Relaxed structures: BeSe2

Hydrostatic pressure was applied to BeSe2. The atoms and the lattice relaxed at each pressure.

BeSe2 (Pnnm), relaxed in optB86b-vdW (VASP):
{"group": "Pnnm", "cell": {"a": 4.891, "b": 5.94, "c": 3.667}, "sites": [["Be", "2a", 0, 0, 0], ["Se", "4g", 0.1983, 0.3786, 0]]}

BeSe2 (Pnnm), relaxed in SCAN (GPAW):
{"group": "Pnnm", "cell": {"a": 4.885, "b": 5.917, "c": 3.679}, "sites": [["Be", "2a", 0, 0, 0], ["Se", "4g", 0.1954, 0.3807, 0]]}

BeSe2 (Pnnm), relaxed in r2SCAN-L (VASP):
{"group": "Pnnm", "cell": {"a": 4.9, "b": 5.947, "c": 3.687}, "sites": [["Be", "2a", 0, 0, 0], ["Se", "4g", 0.1966, 0.3804, 0]]}

BeSe2 (Pnnm), relaxed in PBE0 (VASP):
{"group": "Pnnm", "cell": {"a": 4.86, "b": 5.897, "c": 3.659}, "sites": [["Be", "2a", 0, 0, 0], ["Se", "4g", 0.1949, 0.3815, 0]]}

BeSe2 (Pnnm), at 2 GPa, relaxed in HSE06 (VASP):
{"group": "Pnnm", "cell": {"a": 4.833, "b": 5.839, "c": 3.626}, "sites": [["Be", "2a", 0, 0, 0], ["Se", "4g", 0.1954, 0.3801, 0]]}

BeSe2 (Pnnm), at 2 GPa, relaxed in r2SCAN (VASP):
{"group": "Pnnm", "cell": {"a": 4.859, "b": 5.878, "c": 3.647}, "sites": [["Be", "2a", 0, 0, 0], ["Se", "4g", 0.1958, 0.3799, 0]]}

BeSe2 (Pnnm), at 2 GPa, relaxed in optB86b-vdW (VASP):
{"group": "Pnnm", "cell": {"a": 4.857, "b": 5.891, "c": 3.629}, "sites": [["Be", "2a", 0, 0, 0], ["Se", "4g", 0.1987, 0.3776, 0]]}

BeSe2 (Pnnm), at 2 GPa, relaxed in SCAN (GPAW):
{"group": "Pnnm", "cell": {"a": 4.852, "b": 5.87, "c": 3.64}, "sites": [["Be", "2a", 0, 0, 0], ["Se", "4g", 0.1958, 0.3798, 0]]}

BeSe2 (Pnnm), at 2 GPa, relaxed in r2SCAN-L (VASP):
{"group": "Pnnm", "cell": {"a": 4.866, "b": 5.897, "c": 3.648}, "sites": [["Be", "2a", 0, 0, 0], ["Se", "4g", 0.197, 0.3795, 0]]}

BeSe2 (Pnnm), at 2 GPa, relaxed in PBE0 (VASP):
{"group": "Pnnm", "cell": {"a": 4.829, "b": 5.851, "c": 3.622}, "sites": [["Be", "2a", 0, 0, 0], ["Se", "4g", 0.1953, 0.3806, 0]]}

BeSe2 (Pnnm), at 4 GPa, relaxed in HSE06 (VASP):
{"group": "Pnnm", "cell": {"a": 4.803, "b": 5.8, "c": 3.591}, "sites": [["Be", "2a", 0, 0, 0], ["Se", "4g", 0.1958, 0.3794, 0]]}

BeSe2 (Pnnm), at 4 GPa, relaxed in PBEsol (Quantum ESPRESSO):
{"group": "Pnnm", "cell": {"a": 4.778, "b": 5.782, "c": 3.555}, "sites": [["Be", "2a", 0, 0, 0], ["Se", "4g", 0.1991, 0.3763, 0]]}

BeSe2 (Pnnm), at 4 GPa, relaxed in r2SCAN (VASP):
{"group": "Pnnm", "cell": {"a": 4.828, "b": 5.836, "c": 3.613}, "sites": [["Be", "2a", 0, 0, 0], ["Se", "4g", 0.1962, 0.3791, 0]]}

BeSe2 (Pnnm), at 4 GPa, relaxed in optB86b-vdW (VASP):
{"group": "Pnnm", "cell": {"a": 4.827, "b": 5.848, "c": 3.592}, "sites": [["Be", "2a", 0, 0, 0], ["Se", "4g", 0.199, 0.3766, 0]]}

BeSe2 (Pnnm), at 4 GPa, relaxed in SCAN (GPAW):
{"group": "Pnnm", "cell": {"a": 4.821, "b": 5.828, "c": 3.606}, "sites": [["Be", "2a", 0, 0, 0], ["Se", "4g", 0.1962, 0.3789, 0]]}

BeSe2 (Pnnm), at 4 GPa, relaxed in r2SCAN-L (VASP):
{"group": "Pnnm", "cell": {"a": 4.835, "b": 5.853, "c": 3.613}, "sites": [["Be", "2a", 0, 0, 0], ["Se", "4g", 0.1973, 0.3787, 0]]}

BeSe2 (Pnnm), at 4 GPa, relaxed in PBE0 (VASP):
{"group": "Pnnm", "cell": {"a": 4.8, "b": 5.81, "c": 3.588}, "sites": [["Be", "2a", 0, 0, 0], ["Se", "4g", 0.1957, 0.3798, 0]]}

BeSe2 (Pnnm), at 6 GPa, relaxed in HSE06 (VASP):
{"group": "Pnnm", "cell": {"a": 4.777, "b": 5.763, "c": 3.56}, "sites": [["Be", "2a", 0, 0, 0], ["Se", "4g", 0.1961, 0.3787, 0]]}

BeSe2 (Pnnm), at 6 GPa, relaxed in PBEsol (Quantum ESPRESSO):
{"group": "Pnnm", "cell": {"a": 4.751, "b": 5.748, "c": 3.524}, "sites": [["Be", "2a", 0, 0, 0], ["Se", "4g", 0.1995, 0.3757, 0]]}

BeSe2 (Pnnm), at 6 GPa, relaxed in r2SCAN (VASP):
{"group": "Pnnm", "cell": {"a": 4.801, "b": 5.799, "c": 3.581}, "sites": [["Be", "2a", 0, 0, 0], ["Se", "4g", 0.1966, 0.3784, 0]]}

BeSe2 (Pnnm), at 6 GPa, relaxed in optB86b-vdW (VASP):
{"group": "Pnnm", "cell": {"a": 4.798, "b": 5.811, "c": 3.554}, "sites": [["Be", "2a", 0, 0, 0], ["Se", "4g", 0.1994, 0.3755, 0]]}

BeSe2 (Pnnm), at 6 GPa, relaxed in SCAN (GPAW):
{"group": "Pnnm", "cell": {"a": 4.793, "b": 5.788, "c": 3.575}, "sites": [["Be", "2a", 0, 0, 0], ["Se", "4g", 0.1965, 0.3781, 0]]}

BeSe2 (Pnnm), at 6 GPa, relaxed in r2SCAN-L (VASP):
{"group": "Pnnm", "cell": {"a": 4.807, "b": 5.813, "c": 3.582}, "sites": [["Be", "2a", 0, 0, 0], ["Se", "4g", 0.1976, 0.3779, 0]]}

BeSe2 (Pnnm), at 6 GPa, relaxed in PBE0 (VASP):
{"group": "Pnnm", "cell": {"a": 4.774, "b": 5.773, "c": 3.557}, "sites": [["Be", "2a", 0, 0, 0], ["Se", "4g", 0.196, 0.3791, 0]]}
